Crystal record: HfTi5N6 (P2/m)

The starting structure is that of TiN (Fm-3m), with 1/6 of the Ti replaced by Hf in one ordered arrangement.

Structure relaxed by PBEsol in the program VASP. Relaxed separately: the machine-learned potential PET-OMat-S.

Computing times, on virtual CPUs of a shared server
Method | k-points | One run
PBEsol (VASP) | 6×11×4 | 4.4 min on 2 CPUs
MS2 (VASP) | 6×11×4 | 3.3 min on 8 CPUs
PET-OMat-S | n/a | under 1 s on 1 CPU
One run is the wall time to compute the 12-atom cell from scratch, at fixed geometry with those k-points, plus any analysis of its bands, orbitals and charges, which differs between methods.

The density of states is a broadened average over interpolated bands, and can be 20% or more from the value at the Fermi level itself.

The crystal is monoclinic, P2/m (No. 10), with a = 5.224 Å, b = 3.019 Å, c = 7.367 Å, β = 90.0°. Its sites are N 2m (0.671, 0, 0.174), 1c (0, 0, 1/2), 2n (0.162, 1/2, 0.171), 1h (1/2, 1/2, 1/2); Ti 1a (0, 0, 0), 2m (0.328, 0, 0.340), 2n (0.162, 1/2, 0.663); Hf 1e (1/2, 1/2, 0).

At 0 K, PET-OMat-S finds no imaginary vibration in a supercell of 48 atoms.

Property | Method and value
Formation energy (eV/atom) | PBEsol gives −1.944, PET-OMat-S gives −1.777
Volume per atom (Å³) | PBEsol gives 9.68, PET-OMat-S gives 10.00
Bulk modulus (GPa) | PET-OMat-S gives 263
Density of states within 0.4 eV of E_F (states/eV per atom) | PBEsol gives 0.39

It has no band gap in PBEsol, and the states at the Fermi level are mainly Ti d.